Relaxed structures: Hf2PtS4Se2

The amount of As in Hf2PtS4Se2 was varied, by putting it in place of one Se atom (next to 3 Hf) in cells of 63, 36 and 18 atoms. In each cell the atoms and the lattice relaxed.

Hf2PtS4Se2 (P3m1), relaxed in LDA (GPAW):
{"group": "P3m1", "cell": {"a": 3.591, "c": 16.608}, "sites": [["Hf", "1a", 0, 0, 0.3269], ["Hf", "1a", 0, 0, 0.6803], ["Pt", "1a", 0, 0, 0.9948], ["S", "1b", "1/3", "2/3", 0.2401], ["S", "1b", "1/3", "2/3", 0.9236], ["S", "1c", "2/3", "1/3", 0.4128], ["S", "1c", "2/3", "1/3", 0.7649], ["Se", "1b", "1/3", "2/3", 0.5823], ["Se", "1c", "2/3", "1/3", 0.0743]]}

Hf2PtS4Se2 (P3m1), relaxed in BEEF-vdW (VASP):
{"group": "P3m1", "cell": {"a": 3.678, "c": 18.794}, "sites": [["Hf", "1a", 0, 0, 0.3294], ["Hf", "1a", 0, 0, 0.6776], ["Pt", "1a", 0, 0, 0.9952], ["S", "1b", "1/3", "2/3", 0.253], ["S", "1b", "1/3", "2/3", 0.9303], ["S", "1c", "2/3", "1/3", 0.4053], ["S", "1c", "2/3", "1/3", 0.7521], ["Se", "1b", "1/3", "2/3", 0.59], ["Se", "1c", "2/3", "1/3", 0.0671]]}

Hf2PtS4Se2 (P3m1), relaxed in r2SCAN+rVV10 (VASP):
{"group": "P3m1", "cell": {"a": 3.643, "c": 17.371}, "sites": [["Hf", "1a", 0, 0, 0.3279], ["Hf", "1a", 0, 0, 0.6791], ["Pt", "1a", 0, 0, 0.995], ["S", "1b", "1/3", "2/3", 0.2454], ["S", "1b", "1/3", "2/3", 0.9259], ["S", "1c", "2/3", "1/3", 0.4098], ["S", "1c", "2/3", "1/3", 0.7598], ["Se", "1b", "1/3", "2/3", 0.5856], ["Se", "1c", "2/3", "1/3", 0.0715]]}

Hf2PtS4Se2 (P3m1), relaxed in HSE06+D3(BJ) (our DFT code):
{"group": "P3m1", "cell": {"a": 3.61, "c": 16.644}, "sites": [["Hf", "1a", 0, 0, 0.3265], ["Hf", "1a", 0, 0, 0.6802], ["Pt", "1a", 0, 0, 0.9955], ["S", "1b", "1/3", "2/3", 0.2397], ["S", "1b", "1/3", "2/3", 0.9243], ["S", "1c", "2/3", "1/3", 0.4125], ["S", "1c", "2/3", "1/3", 0.7651], ["Se", "1b", "1/3", "2/3", 0.5822], ["Se", "1c", "2/3", "1/3", 0.074]]}

As substituting for Se (next to 3 Hf) in Hf2PtS4Se2 (P3m1), 7.14% As, relaxed in r2SCAN+D3(BJ) (our DFT code) (doubtful: the k-mesh, or the interpolation on it, may be too coarse):
{"group": "P3", "cell": {"a": 9.634, "c": 17.224}, "sites": [["As", "1c", "2/3", "1/3", 0.4159], ["Hf", "1a", 0, 0, 0.3186], ["Hf", "1a", 0, 0, 0.6722], ["Hf", "3d", 0.1426, 0.4285, 0.6719], ["Hf", "3d", 0.144, 0.4275, 0.3194], ["Hf", "3d", 0.4286, 0.2858, 0.6722], ["Hf", "3d", 0.4337, 0.2869, 0.3208], ["Pt", "1a", 0, 0, 0.0062], ["Pt", "3d", 0.1428, 0.4286, 0.0061], ["Pt", "3d", 0.4286, 0.2857, 0.0062], ["S", "1b", "1/3", "2/3", 0.2379], ["S", "1b", "1/3", "2/3", 0.5893], ["S", "1c", "2/3", "1/3", 0.0755], ["S", "1c", "2/3", "1/3", 0.7558], ["S", "3d", 0.0465, 0.8083, 0.2381], ["S", "3d", 0.0475, 0.8095, 0.5895], ["S", "3d", 0.0952, 0.619, 0.0755], ["S", "3d", 0.0955, 0.6192, 0.7555], ["S", "3d", 0.2381, 0.0475, 0.0755], ["S", "3d", 0.2381, 0.0475, 0.7556], ["S", "3d", 0.4746, 0.0934, 0.2376], ["S", "3d", 0.4767, 0.0959, 0.5893], ["Se", "1b", "1/3", "2/3", 0.9292], ["Se", "3d", 0.0476, 0.8095, 0.9292], ["Se", "3d", 0.0956, 0.6181, 0.4141], ["Se", "3d", 0.2372, 0.0465, 0.414], ["Se", "3d", 0.4762, 0.0953, 0.9292]]}

As substituting for Se (next to 3 Hf) in Hf2PtS4Se2 (P3m1), 7.14% As, relaxed in rVV10 (our DFT code) (doubtful: the k-mesh, or the interpolation on it, may be too coarse):
{"group": "P3", "cell": {"a": 9.774, "c": 17.187}, "sites": [["As", "1c", "2/3", "1/3", 0.4183], ["Hf", "1b", "1/3", "2/3", 0.3183], ["Hf", "1b", "1/3", "2/3", 0.6721], ["Hf", "3d", 0.0474, 0.8092, 0.6718], ["Hf", "3d", 0.0501, 0.8107, 0.3192], ["Hf", "3d", 0.4761, 0.0953, 0.6724], ["Hf", "3d", 0.4804, 0.1008, 0.3207], ["Pt", "1b", "1/3", "2/3", 0.006], ["Pt", "3d", 0.0476, 0.8095, 0.0059], ["Pt", "3d", 0.4762, 0.0953, 0.006], ["S", "1a", 0, 0, 0.2371], ["S", "1a", 0, 0, 0.5884], ["S", "1c", "2/3", "1/3", 0.0772], ["S", "1c", "2/3", "1/3", 0.757], ["S", "3d", 0.0953, 0.6192, 0.0772], ["S", "3d", 0.0953, 0.6193, 0.7567], ["S", "3d", 0.1414, 0.4284, 0.2372], ["S", "3d", 0.1428, 0.4287, 0.5886], ["S", "3d", 0.2377, 0.0474, 0.7566], ["S", "3d", 0.2381, 0.0477, 0.0772], ["S", "3d", 0.4266, 0.2854, 0.2367], ["S", "3d", 0.4294, 0.2859, 0.5885], ["Se", "1a", 0, 0, 0.9265], ["Se", "3d", 0.0962, 0.6202, 0.4158], ["Se", "3d", 0.1428, 0.4286, 0.9266], ["Se", "3d", 0.2378, 0.0485, 0.416], ["Se", "3d", 0.4286, 0.2857, 0.9266]]}

As substituting for Se (next to 3 Hf) in Hf2PtS4Se2 (P3m1), 7.14% As, relaxed in BEEF-vdW (VASP) (doubtful: it relaxed to a cell whose proportions differ from the given one's by over 8%):
{"group": "P3", "cell": {"a": 9.709, "c": 18.84}, "sites": [["As", "1c", "2/3", "1/3", 0.4137], ["Hf", "1a", 0, 0, 0.3214], ["Hf", "1a", 0, 0, 0.6706], ["Hf", "3d", 0.1427, 0.4286, 0.6705], ["Hf", "3d", 0.1438, 0.4276, 0.3221], ["Hf", "3d", 0.4286, 0.2858, 0.6706], ["Hf", "3d", 0.4337, 0.2871, 0.3217], ["Pt", "1a", 0, 0, 0.005], ["Pt", "3d", 0.1429, 0.4286, 0.005], ["Pt", "3d", 0.4286, 0.2857, 0.005], ["S", "1b", "1/3", "2/3", 0.2479], ["S", "1b", "1/3", "2/3", 0.5945], ["S", "1c", "2/3", "1/3", 0.07], ["S", "1c", "2/3", "1/3", 0.747], ["S", "3d", 0.0464, 0.8086, 0.2478], ["S", "3d", 0.0476, 0.8095, 0.5946], ["S", "3d", 0.0953, 0.6191, 0.0699], ["S", "3d", 0.0953, 0.6191, 0.747], ["S", "3d", 0.238, 0.0476, 0.0699], ["S", "3d", 0.238, 0.0476, 0.747], ["S", "3d", 0.4735, 0.0922, 0.2467], ["S", "3d", 0.4763, 0.0954, 0.5946], ["Se", "1b", "1/3", "2/3", 0.933], ["Se", "3d", 0.0476, 0.8095, 0.933], ["Se", "3d", 0.0937, 0.6167, 0.4104], ["Se", "3d", 0.239, 0.0485, 0.4103], ["Se", "3d", 0.4762, 0.0953, 0.933]]}

As substituting for Se (next to 3 Hf) in Hf2PtS4Se2 (P3m1), 7.14% As, relaxed in HSE06+D3(BJ) (our DFT code):
{"group": "P3", "cell": {"a": 9.536, "c": 16.568}, "sites": [["As", "1c", "2/3", "1/3", 0.4204], ["Hf", "1b", "1/3", "2/3", 0.3182], ["Hf", "1b", "1/3", "2/3", 0.6732], ["Hf", "3d", 0.0473, 0.8091, 0.6728], ["Hf", "3d", 0.0498, 0.8107, 0.3189], ["Hf", "3d", 0.4762, 0.0953, 0.6734], ["Hf", "3d", 0.48, 0.1004, 0.3198], ["Pt", "1b", "1/3", "2/3", 0.0056], ["Pt", "3d", 0.0476, 0.8095, 0.0056], ["Pt", "3d", 0.4762, 0.0953, 0.0057], ["S", "1a", 0, 0, 0.2336], ["S", "1a", 0, 0, 0.5865], ["S", "1c", "2/3", "1/3", 0.077], ["S", "1c", "2/3", "1/3", 0.7608], ["S", "3d", 0.0953, 0.6193, 0.7606], ["S", "3d", 0.0954, 0.6192, 0.077], ["S", "3d", 0.1414, 0.4285, 0.2337], ["S", "3d", 0.1428, 0.4287, 0.5867], ["S", "3d", 0.2376, 0.0474, 0.7604], ["S", "3d", 0.2381, 0.0476, 0.077], ["S", "3d", 0.4262, 0.2854, 0.233], ["S", "3d", 0.4296, 0.286, 0.5865], ["Se", "1a", 0, 0, 0.9263], ["Se", "3d", 0.0956, 0.6196, 0.4177], ["Se", "3d", 0.1428, 0.4285, 0.9263], ["Se", "3d", 0.2383, 0.0489, 0.4178], ["Se", "3d", 0.4286, 0.2857, 0.9264]]}

As substituting for Se (next to 3 Hf) in Hf2PtS4Se2 (P3m1), 12.5% As, spin-polarized, relaxed in r2SCAN+D3(BJ) (our DFT code):
{"group": "P3m1", "cell": {"a": 7.274, "c": 17.247}, "sites": [["As", "1a", 0, 0, 0.5832], ["Hf", "1b", "1/3", "2/3", 0.3287], ["Hf", "1b", "1/3", "2/3", 0.6803], ["Hf", "3d", 0.3303, 0.1652, 0.6803], ["Hf", "3d", 0.3334, 0.1667, 0.3277], ["Pt", "1b", "1/3", "2/3", 0.994], ["Pt", "3d", 0.3333, 0.1667, 0.994], ["S", "1a", 0, 0, 0.2442], ["S", "1a", 0, 0, 0.9246], ["S", "1c", "2/3", "1/3", 0.4104], ["S", "1c", "2/3", "1/3", 0.7616], ["S", "3d", 0, 0.5, 0.9245], ["S", "3d", 0.0007, 0.5003, 0.2445], ["S", "3d", 0.1661, 0.3323, 0.4107], ["S", "3d", 0.1676, 0.3351, 0.7625], ["Se", "1c", "2/3", "1/3", 0.071], ["Se", "3d", 0.0009, 0.5005, 0.5855], ["Se", "3d", 0.1667, 0.3334, 0.071]]}

As substituting for Se (next to 3 Hf) in Hf2PtS4Se2 (P3m1), 12.5% As, spin-polarized, relaxed in rVV10 (our DFT code):
{"group": "P3m1", "cell": {"a": 7.376, "c": 17.249}, "sites": [["As", "1a", 0, 0, 0.5805], ["Hf", "1b", "1/3", "2/3", 0.3288], ["Hf", "1b", "1/3", "2/3", 0.6804], ["Hf", "3d", 0.33, 0.165, 0.6807], ["Hf", "3d", 0.3335, 0.1668, 0.3274], ["Pt", "1b", "1/3", "2/3", 0.9945], ["Pt", "3d", 0.3333, 0.1667, 0.9944], ["S", "1a", 0, 0, 0.2431], ["S", "1a", 0, 0, 0.9233], ["S", "1c", "2/3", "1/3", 0.4109], ["S", "1c", "2/3", "1/3", 0.7622], ["S", "3d", 0, 0.5, 0.9232], ["S", "3d", 0.0008, 0.5004, 0.2434], ["S", "3d", 0.166, 0.3321, 0.4112], ["S", "3d", 0.1677, 0.3355, 0.7632], ["Se", "1c", "2/3", "1/3", 0.0737], ["Se", "3d", 0.0007, 0.5003, 0.5836], ["Se", "3d", 0.1667, 0.3334, 0.0737]]}

As substituting for Se (next to 3 Hf) in Hf2PtS4Se2 (P3m1), 12.5% As, spin-polarized, relaxed in BEEF-vdW (VASP) (doubtful):
{"group": "P3m1", "cell": {"a": 7.327, "c": 18.88}, "sites": [["As", "1a", 0, 0, 0.5849], ["Hf", "1b", "1/3", "2/3", 0.3293], ["Hf", "1b", "1/3", "2/3", 0.6773], ["Hf", "3d", 0.33, 0.165, 0.6789], ["Hf", "3d", 0.3333, 0.1667, 0.3291], ["Pt", "1b", "1/3", "2/3", 0.9955], ["Pt", "3d", 0.3333, 0.1667, 0.9955], ["S", "1a", 0, 0, 0.2527], ["S", "1a", 0, 0, 0.9305], ["S", "1c", "2/3", "1/3", 0.4051], ["S", "1c", "2/3", "1/3", 0.7521], ["S", "3d", 0, 0.5, 0.2527], ["S", "3d", 0.1666, 0.3332, 0.4051], ["S", "3d", 0.168, 0.336, 0.753], ["S", "3d", 0.5, 0, 0.9306], ["Se", "1c", "2/3", "1/3", 0.0675], ["Se", "3d", 0.0002, 0.5001, 0.5893], ["Se", "3d", 0.1667, 0.3333, 0.0676]]}

As substituting for Se (next to 3 Hf) in Hf2PtS4Se2 (P3m1), 25% As, relaxed in r2SCAN+D3(BJ) (our DFT code):
18
Lattice="1.8091 -3.1334 0 -3.6181 0 0 0 0 -34.8863" pbc="T T T"
Pt 0 0 -34.784
S -1.809 -1.044 -33.574
S 0 -2.089 -30.695
Hf 0 0 -29.282
Se -1.809 -1.044 -27.646
S 0 -2.089 -24.604
Hf 0 0 -23.169
S -1.809 -1.044 -21.721
Se 0 -2.089 -18.712
Pt 0 0 -17.374
S -1.809 -1.044 -16.166
S 0 -2.089 -13.352
Hf 0 0 -11.944
As -1.809 -1.044 -10.117
S 0 -2.089 -7.123
Hf 0 0 -5.685
S -1.809 -1.044 -4.237
Se 0 -2.089 -1.234

As substituting for Se (next to 3 Hf) in Hf2PtS4Se2 (P3m1), 25% As, relaxed in rVV10 (our DFT code):
18
Lattice="1.8356 -3.1794 0 -3.6713 0 0 0 0 -34.8089" pbc="T T T"
Pt 0 0 -34.705
S -1.836 -1.06 -33.465
S 0 -2.12 -30.646
Hf 0 0 -29.223
Se -1.836 -1.06 -27.557
S 0 -2.12 -24.567
Hf 0 0 -23.121
S -1.836 -1.06 -21.657
Se 0 -2.12 -18.714
Pt 0 0 -17.336
S -1.836 -1.06 -16.1
S 0 -2.12 -13.347
Hf 0 0 -11.928
As -1.836 -1.06 -10.065
S 0 -2.12 -7.116
Hf 0 0 -5.665
S -1.836 -1.06 -4.202
Se 0 -2.12 -1.271

As substituting for Se (next to 3 Hf) in Hf2PtS4Se2 (P3m1), 25% As, relaxed in LDA (GPAW):
18
Lattice="1.783 -3.0883 0 -3.5661 0 0 0 0 -33.1566" pbc="T T T"
Pt 0 0 -33.101
S -1.783 -1.029 -31.904
S 0 -2.059 -29.272
Hf 0 0 -27.853
Se -1.783 -1.029 -26.217
S 0 -2.059 -23.416
Hf 0 0 -21.978
S -1.783 -1.029 -20.522
Se 0 -2.059 -17.787
Pt 0 0 -16.446
S -1.783 -1.029 -15.255
S 0 -2.059 -12.735
Hf 0 0 -11.312
As -1.783 -1.029 -9.529
S 0 -2.059 -6.912
Hf 0 0 -5.459
S -1.783 -1.029 -4.01
Se 0 -2.059 -1.28

As substituting for Se (next to 3 Hf) in Hf2PtS4Se2 (P3m1), 25% As, relaxed in BEEF-vdW (VASP):
18
Lattice="1.8245 -3.1601 0 -3.649 0 0 0 0 -37.9408" pbc="T T T"
Pt 0 0 -37.843
S -1.825 -1.053 -36.61
S 0 -2.107 -33.238
Hf 0 0 -31.824
Se -1.825 -1.053 -30.166
S 0 -2.107 -26.672
Hf 0 0 -25.232
S -1.825 -1.053 -23.781
Se 0 -2.107 -20.26
Pt 0 0 -18.89
S -1.825 -1.053 -17.658
S 0 -2.107 -14.347
Hf 0 0 -12.946
As -1.825 -1.053 -11.051
S 0 -2.107 -7.659
Hf 0 0 -6.218
S -1.825 -1.053 -4.768
Se 0 -2.107 -1.272

As substituting for Se (next to 3 Hf) in Hf2PtS4Se2 (P3m1), 25% As, relaxed in r2SCAN+rVV10 (VASP):
18
Lattice="1.8087 -3.1327 0 -3.6173 0 0 0 0 -34.9792" pbc="T T T"
Pt 0 0 -34.878
S -1.809 -1.044 -33.663
S 0 -2.088 -30.766
Hf 0 0 -29.354
Se -1.809 -1.044 -27.719
S 0 -2.088 -24.669
Hf 0 0 -23.237
S -1.809 -1.044 -21.791
Se 0 -2.088 -18.761
Pt 0 0 -17.415
S -1.809 -1.044 -16.204
S 0 -2.088 -13.38
Hf 0 0 -11.974
As -1.809 -1.044 -10.142
S 0 -2.088 -7.141
Hf 0 0 -5.706
S -1.809 -1.044 -4.261
Se 0 -2.088 -1.242

As substituting for Se (next to 3 Hf) in Hf2PtS4Se2 (P3m1), 25% As, relaxed in HSE06+D3(BJ) (our DFT code):
18
Lattice="1.7896 -3.0997 0 -3.5792 0 0 0 0 -33.5251" pbc="T T T"
Pt 0 0 -33.429
S -1.79 -1.033 -32.229
S 0 -2.066 -29.576
Hf 0 0 -28.151
Se -1.79 -1.033 -26.507
S 0 -2.066 -23.696
Hf 0 0 -22.251
S -1.79 -1.033 -20.792
Se 0 -2.066 -18.034
Pt 0 0 -16.706
S -1.79 -1.033 -15.51
S 0 -2.066 -12.912
Hf 0 0 -11.492
As -1.79 -1.033 -9.647
S 0 -2.066 -6.895
Hf 0 0 -5.445
S -1.79 -1.033 -3.986
Se 0 -2.066 -1.23
